WIrNi2Ge2 (P4mm)

This crystal was derived from WPdNi2Ge2 (P4mm; itself made from PdNiGe by substitution) by replacing Pd by Ir.

We optimised the atoms and lattice with plane-wave r2SCAN, keeping the symmetry. For comparison we relaxed it with the hybrid HSE06, PBEsol and the machine-learned potential PET-OMat-S.

Computing times, on virtual CPUs of a shared Intel Xeon server
Method | k-points | One run
r2SCAN | 10×10×6 | 1.7 min on 1 CPU
PBEsol | 10×10×6 | 78 s on 1 CPU
HSE06 | 8×8×5 | 63 s on 4 CPUs
HISS | 8×8×5 | 84 s on 4 CPUs
PET-OMat-S | n/a | under 1 s on 1 CPU
PBEsol+DMFT (w2dynamics) | 14×14×8 | not given
One run is the wall time to compute the 6-atom cell from scratch, at fixed geometry with those k-points, plus any analysis of its bands, orbitals and charges, which differs between methods. DMFT's k-points and times are for primitive cells, which can have fewer atoms, and one run covers its bands and all the iterations of its loop.

The properties listed below are for a state with no moment on Ni. HSE06 tends to make a metal's bands too wide and its moments too large, so a GGA is often nearer to measurement. The density of states is a broadened average over interpolated bands, and can be 20% or more from the value at the Fermi level itself.

The crystal is tetragonal (P4mm). Its primitive cell in POSCAR format:
WIrNi2Ge2
1.0
2.5506 0 2.5506
2.5506 0 -2.5506
0 6.1568 0
Ni Ge Ir W
2 2 1 1
Direct
0.5 0 0.9973
0 0.5 0.9973
0.5 0.5 0.252
0 0 0.7479
0 0 0.3508
0.5 0.5 0.6546

Property | r2SCAN | HSE06 | PBEsol | PET-OMat-S
Formation energy (eV/atom) | 0.018 | −0.030 | −0.048 | −0.003
Volume per atom (Å³) | 13.35 | 13.23 | 13.22 | 13.72
Bulk modulus (GPa) | n/a | n/a | n/a | 207
Density of states at E_F (states/eV per atom) | 0.70 | 0.48 | 0.73 | n/a

It has no band gap in r2SCAN, and the states at the Fermi level are mainly Ni d, W d and Ir d. It has none in HSE06 or HISS either. Dynamical mean-field theory (PBEsol+DMFT in w2dynamics; U = 8.5 eV and J = 0.93 eV on Ni d) describes the paramagnet at 600 K. Such results depend on U and J. The paramagnet is a Fermi liquid. It has a mass enhancement of 1.2 and no large unscreened d moment.

At 0 K, PET-OMat-S finds a vibration that is very soft or unstable.